LaCoZn (P-6m2)

This crystal was modelled from LaIrZn (P-6m2) by replacing Ir by Co.

How was it computed?
r2SCAN: meta-GGA DFT (our DFT code), gave the structure
HSE06: hybrid DFT (our DFT code), relaxed for itself
PBEsol: plane-wave DFT (our DFT code), relaxed for itself

Computing times, on virtual CPUs of a shared AMD EPYC server
Method | k-points | One run
r2SCAN (our DFT code) | 11×11×10 | 32 s on 1 CPU
PBEsol (our DFT code) | 11×11×10 | 23 s on 1 CPU
r2SCAN+SOC (VASP) | 11×11×10 | not given
LAK (VASP) | 11×11×10 | not given
HSE06 (our DFT code) | 9×9×8 | 36 s on 4 CPUs
RPA@r2SCAN (VASP) | n/a | not given
PBEsol+DMFT (w2dynamics) | 16×18×18 | not given
One run is the wall time to compute the 3-atom cell from scratch, at fixed geometry with those k-points, plus any analysis of its bands, orbitals and charges, which differs between methods. The RPA's time for a cell covers about twenty starts of its program, on the primitive cell and several k-meshes, which count as one run. DMFT's k-points and times are for primitive cells, which can have fewer atoms, and one run covers its bands and all the iterations of its loop.

The properties listed below are for a state with no moment on Co. The Fermi velocity is from interpolated bands, which at times puts it 10 to 20% too low. HSE06 tends to make a metal's bands too wide and its moments too large, so a GGA is often nearer to measurement. The density of states is a broadened average over interpolated bands, and can be 20% or more from the value at the Fermi level itself. A review of the runs doubts the highest phonon at Γ, volume per atom, density of states, mean Fermi velocity and formation energy from r2SCAN (our DFT code), r2SCAN+SOC (VASP), LAK (VASP) and HSE06 (our DFT code), as a missing or small moment may come from starting with too little spin, or none.

Where are the atoms?
The crystal is hexagonal, P-6m2 (No. 187), with a = 4.188 Å, c = 4.070 Å. Its sites are Zn 1f (2/3, 1/3, 1/2); La 1a (0, 0, 0); Co 1d (1/3, 2/3, 1/2).

What does the calculation predict?
Formation energy (eV/atom): r2SCAN gives −0.014, HSE06 gives 0.172, PBEsol gives −0.095
Volume per atom (Å³): r2SCAN gives 20.60, HSE06 gives 20.60, PBEsol gives 19.82
Density of states at E_F (states/eV per atom): r2SCAN gives 0.79, HSE06 gives 0.61, PBEsol gives 0.79
Highest phonon at Γ (cm⁻¹): r2SCAN gives 212, PBEsol gives 223
Mean Fermi velocity (10⁵ m/s): r2SCAN gives 3.0, HSE06 gives 3.7, PBEsol gives 2.9

It has no band gap in r2SCAN, and the states at the Fermi level are mainly Co d and La d. It has none in HSE06 either. Dynamical mean-field theory (PBEsol+DMFT in w2dynamics; U = 7.3 eV and J = 0.88 eV on Co d; no 4f states) describes the paramagnet at 600 K. Such results depend on U and J. The paramagnet is a Fermi liquid. It has a mass enhancement of 1.4 and no large unscreened d moment.

What is known of its stability?
At 0 K, r2SCAN finds no imaginary vibration at the zone centre, though PBEsol finds it unstable against strain. The RPA's numerical error is about 5 meV per atom in a crystal with a clear gap and 15 in one without, or at times three times that, so it doesn't resolve smaller differences. Its formation energies count from magnetic elements whose own energies can be 0.1 to 0.2 eV per atom off. In RPA@r2SCAN (VASP), at the r2SCAN geometry, this crystal's formation energy from the elements is −0.058 eV/atom.